Relaxed structures: Ga3AsSb2

In Ga3AsSb2, every Ga atom was replaced by Al or In. Each began in the structure of Ga3AsSb2, and the atoms and the lattice relaxed within its symmetry.

Ga3AsSb2 (P-4m2), relaxed in r2SCAN (our DFT code):
{"group": "P-4m2", "cell": {"a": 4.234, "c": 17.898}, "sites": [["As", "2f", 0.5, 0.5, 0.3371], ["Ga", "2g", 0, 0.5, 0.0872], ["Ga", "2g", 0, 0.5, 0.413], ["Ga", "2g", 0, 0.5, 0.7387], ["Sb", "1b", 0.5, 0.5, 0], ["Sb", "1d", 0, 0, 0.5], ["Sb", "2e", 0, 0, 0.1742]]}

Ga3AsSb2 (P-4m2), relaxed in PBEsol (our DFT code):
{"group": "P-4m2", "cell": {"a": 4.224, "c": 17.844}, "sites": [["As", "2f", 0.5, 0.5, 0.3372], ["Ga", "2g", 0, 0.5, 0.0872], ["Ga", "2g", 0, 0.5, 0.413], ["Ga", "2g", 0, 0.5, 0.7385], ["Sb", "1b", 0.5, 0.5, 0], ["Sb", "1d", 0, 0, 0.5], ["Sb", "2e", 0, 0, 0.1742]]}

Ga3AsSb2 (P-4m2), relaxed in OFR2 (VASP):
{"group": "P-4m2", "cell": {"a": 4.2, "c": 17.756}, "sites": [["As", "2f", 0.5, 0.5, 0.337], ["Ga", "2g", 0, 0.5, 0.0873], ["Ga", "2g", 0, 0.5, 0.4129], ["Ga", "2g", 0, 0.5, 0.7387], ["Sb", "1b", 0.5, 0.5, 0], ["Sb", "1d", 0, 0, 0.5], ["Sb", "2e", 0, 0, 0.1742]]}

Al3AsSb2 (P-4m2), relaxed in r2SCAN (our DFT code) (doubtful: two programs disagree under PBEsol):
{"group": "P-4m2", "cell": {"a": 4.253, "c": 18.012}, "sites": [["Al", "2g", 0, 0.5, 0.0877], ["Al", "2g", 0, 0.5, 0.4127], ["Al", "2g", 0, 0.5, 0.7372], ["As", "2f", 0.5, 0.5, 0.3377], ["Sb", "1b", 0.5, 0.5, 0], ["Sb", "1d", 0, 0, 0.5], ["Sb", "2e", 0, 0, 0.1753]]}

Al3AsSb2 (P-4m2), relaxed in PBEsol (our DFT code) (doubtful: two programs disagree under PBEsol):
{"group": "P-4m2", "cell": {"a": 4.245, "c": 17.949}, "sites": [["Al", "2g", 0, 0.5, 0.0878], ["Al", "2g", 0, 0.5, 0.4126], ["Al", "2g", 0, 0.5, 0.7371], ["As", "2f", 0.5, 0.5, 0.3377], ["Sb", "1b", 0.5, 0.5, 0], ["Sb", "1d", 0, 0, 0.5], ["Sb", "2e", 0, 0, 0.1753]]}

Al3AsSb2 (P-4m2), relaxed in OFR2 (VASP):
{"group": "P-4m2", "cell": {"a": 4.24, "c": 17.937}, "sites": [["Al", "2g", 0, 0.5, 0.0878], ["Al", "2g", 0, 0.5, 0.4126], ["Al", "2g", 0, 0.5, 0.7371], ["As", "2f", 0.5, 0.5, 0.3377], ["Sb", "1b", 0.5, 0.5, 0], ["Sb", "1d", 0, 0, 0.5], ["Sb", "2e", 0, 0, 0.1754]]}

In3AsSb2 (P-4m2), relaxed in r2SCAN (our DFT code):
{"group": "P-4m2", "cell": {"a": 4.536, "c": 19.215}, "sites": [["As", "2f", 0.5, 0.5, 0.3372], ["In", "2g", 0, 0.5, 0.0873], ["In", "2g", 0, 0.5, 0.4131], ["In", "2g", 0, 0.5, 0.7385], ["Sb", "1b", 0.5, 0.5, 0], ["Sb", "1d", 0, 0, 0.5], ["Sb", "2e", 0, 0, 0.1743]]}

In3AsSb2 (P-4m2), relaxed in PBEsol (our DFT code):
{"group": "P-4m2", "cell": {"a": 4.515, "c": 19.099}, "sites": [["As", "2f", 0.5, 0.5, 0.3372], ["In", "2g", 0, 0.5, 0.0873], ["In", "2g", 0, 0.5, 0.4131], ["In", "2g", 0, 0.5, 0.7385], ["Sb", "1b", 0.5, 0.5, 0], ["Sb", "1d", 0, 0, 0.5], ["Sb", "2e", 0, 0, 0.1742]]}

In3AsSb2 (P-4m2), relaxed in OFR2 (VASP):
{"group": "P-4m2", "cell": {"a": 4.505, "c": 19.06}, "sites": [["As", "2f", 0.5, 0.5, 0.3371], ["In", "2g", 0, 0.5, 0.0872], ["In", "2g", 0, 0.5, 0.4131], ["In", "2g", 0, 0.5, 0.7386], ["Sb", "1b", 0.5, 0.5, 0], ["Sb", "1d", 0, 0, 0.5], ["Sb", "2e", 0, 0, 0.1742]]}

Al3AsSb2 (P-4m2), held on the lattice of Ga3AsSb2, relaxed in r2SCAN (our DFT code):
{"group": "P-4m2", "cell": {"a": 4.234, "c": 17.898}, "sites": [["Al", "2g", 0, 0.5, 0.0878], ["Al", "2g", 0, 0.5, 0.4126], ["Al", "2g", 0, 0.5, 0.7371], ["As", "2f", 0.5, 0.5, 0.3377], ["Sb", "1b", 0.5, 0.5, 0], ["Sb", "1d", 0, 0, 0.5], ["Sb", "2e", 0, 0, 0.1754]]}

Al3AsSb2 (P-4m2), held on the lattice of Ga3AsSb2, relaxed in PBEsol (our DFT code):
{"group": "P-4m2", "cell": {"a": 4.224, "c": 17.844}, "sites": [["Al", "2g", 0, 0.5, 0.0878], ["Al", "2g", 0, 0.5, 0.4126], ["Al", "2g", 0, 0.5, 0.737], ["As", "2f", 0.5, 0.5, 0.3377], ["Sb", "1b", 0.5, 0.5, 0], ["Sb", "1d", 0, 0, 0.5], ["Sb", "2e", 0, 0, 0.1754]]}

Al3AsSb2 (P-4m2), held on the lattice of Ga3AsSb2, relaxed in OFR2 (VASP):
{"group": "P-4m2", "cell": {"a": 4.2, "c": 17.756}, "sites": [["Al", "2g", 0, 0.5, 0.0879], ["Al", "2g", 0, 0.5, 0.4125], ["Al", "2g", 0, 0.5, 0.7367], ["As", "2f", 0.5, 0.5, 0.3378], ["Sb", "1b", 0.5, 0.5, 0], ["Sb", "1d", 0, 0, 0.5], ["Sb", "2e", 0, 0, 0.1756]]}
